Relaxed structures: HfTiS4

Shear strain was applied to HfTiS4 between [010] and [001]. The strain is the decrease of the right angle between them, in hundredths of a radian. Indices refer to the conventional cell of the ordered crystal (P2/m). On the hexagonal axes of the simpler crystal in which Ti and Hf aren't told apart, [001] is of the type <10-10> and [010] is of the type <11-20>. Only the atoms relaxed in the strained cells.

HfTiS4 (P2/m), relaxed in rev-vdW-DF2 (CP2K):
{"group": "P2/m", "cell": {"a": 5.683, "b": 3.506, "c": 6.056, "beta": 90.03}, "sites": [["Hf", "1a", 0, 0, 0], ["S", "2m", 0.2489, 0, 0.3435], ["S", "2n", 0.2558, 0.5, 0.8237], ["Ti", "1f", 0, 0.5, 0.5]]}

HfTiS4 (P2/m), +0.75% shear strain between [010] and [001], relaxed in PBE+D3(BJ) (VASP):
{"group": "P-1", "cell": {"a": 3.492, "b": 5.637, "c": 6.038, "alpha": 89.96, "beta": 89.57, "gamma": 90.0}, "sites": [["Hf", "1a", 0, 0, 0], ["S", "2i", 0.0008, 0.7484, 0.3442], ["S", "2i", 0.4991, 0.2587, 0.1773], ["Ti", "1f", 0.5, 0, 0.5]]}

HfTiS4 (P2/m), +0.75% shear strain between [010] and [001], relaxed in rev-vdW-DF2 (CP2K):
{"group": "P-1", "cell": {"a": 3.506, "b": 5.683, "c": 6.056, "alpha": 89.96, "beta": 89.57, "gamma": 90.0}, "sites": [["Hf", "1a", 0, 0, 0], ["S", "2i", 0.0008, 0.7511, 0.3435], ["S", "2i", 0.4991, 0.2558, 0.1763], ["Ti", "1f", 0.5, 0, 0.5]]}

HfTiS4 (P2/m), +1.5% shear strain between [010] and [001], relaxed in PBE+D3(BJ) (VASP):
{"group": "P-1", "cell": {"a": 3.492, "b": 5.637, "c": 6.038, "alpha": 89.96, "beta": 89.14, "gamma": 90.0}, "sites": [["Hf", "1a", 0, 0, 0], ["S", "2i", 0.0016, 0.7484, 0.3442], ["S", "2i", 0.4981, 0.2588, 0.1773], ["Ti", "1f", 0.5, 0, 0.5]]}

HfTiS4 (P2/m), +1.5% shear strain between [010] and [001], relaxed in rev-vdW-DF2 (CP2K):
{"group": "P-1", "cell": {"a": 3.506, "b": 5.683, "c": 6.056, "alpha": 89.96, "beta": 89.14, "gamma": 90.0}, "sites": [["Hf", "1a", 0, 0, 0], ["S", "2i", 0.0015, 0.7511, 0.3435], ["S", "2i", 0.4983, 0.2558, 0.1763], ["Ti", "1f", 0.5, 0, 0.5]]}

HfTiS4 (P2/m), +2.25% shear strain between [010] and [001], relaxed in PBE+D3(BJ) (VASP):
{"group": "P-1", "cell": {"a": 3.492, "b": 5.637, "c": 6.038, "alpha": 89.96, "beta": 88.71, "gamma": 90.0}, "sites": [["Hf", "1a", 0, 0, 0], ["S", "2i", 0.0025, 0.7484, 0.3441], ["S", "2i", 0.4971, 0.2588, 0.1773], ["Ti", "1f", 0.5, 0, 0.5]]}

HfTiS4 (P2/m), +2.25% shear strain between [010] and [001], relaxed in rev-vdW-DF2 (CP2K):
{"group": "P-1", "cell": {"a": 3.506, "b": 5.683, "c": 6.057, "alpha": 89.96, "beta": 88.71, "gamma": 90.0}, "sites": [["Hf", "1a", 0, 0, 0], ["S", "2i", 0.0023, 0.7511, 0.3435], ["S", "2i", 0.4974, 0.2558, 0.1763], ["Ti", "1f", 0.5, 0, 0.5]]}
